Relaxed structures: ZnHfO3

In ZnHfO3, a fraction x of the Hf atoms was replaced by Si. Every composition used one cell of 10 atoms with 2 of these sites, and the atoms and the lattice relaxed.

ZnHfO3 (R3c), relaxed in HSE06 (VASP):
{"group": "R3c", "cell": {"a": 5.277, "c": 14.296}, "sites": [["Hf", "6a", 0, 0, 0.2833], ["O", "18b", 0.017, 0.3143, 0.3791], ["Zn", "6a", 0, 0, 0.0013]]}

Zn2HfSiO6 (R3), relaxed in HSE06 (VASP):
{"group": "R3", "cell": {"a": 5.054, "c": 13.452}, "sites": [["Hf", "3a", 0, 0, 0.717], ["O", "9b", 0.018, 0.3927, 0.9517], ["O", "9b", 0.0654, 0.6969, 0.7967], ["Si", "3a", 0, 0, 0.2123], ["Zn", "3a", 0, 0, 0.4974], ["Zn", "3a", 0, 0, 0.9847]]}

Zn2HfSiO6 (R3), relaxed in r2SCAN (VASP):
{"group": "R3", "cell": {"a": 5.055, "c": 13.448}, "sites": [["Hf", "3a", 0, 0, 0.283], ["O", "9b", 0.0289, 0.7307, 0.8698], ["O", "9b", 0.0582, 0.3518, 0.3815], ["Si", "3a", 0, 0, 0.7875], ["Zn", "3a", 0, 0, 0.0159], ["Zn", "3a", 0, 0, 0.5033]]}

ZnSiO3 (R3c), relaxed in HSE06 (VASP):
{"group": "R3c", "cell": {"a": 4.847, "c": 12.353}, "sites": [["O", "18b", 0.0708, 0.337, 0.294], ["Si", "6a", 0, 0, 0.2153], ["Zn", "6a", 0, 0, 0.4809]]}
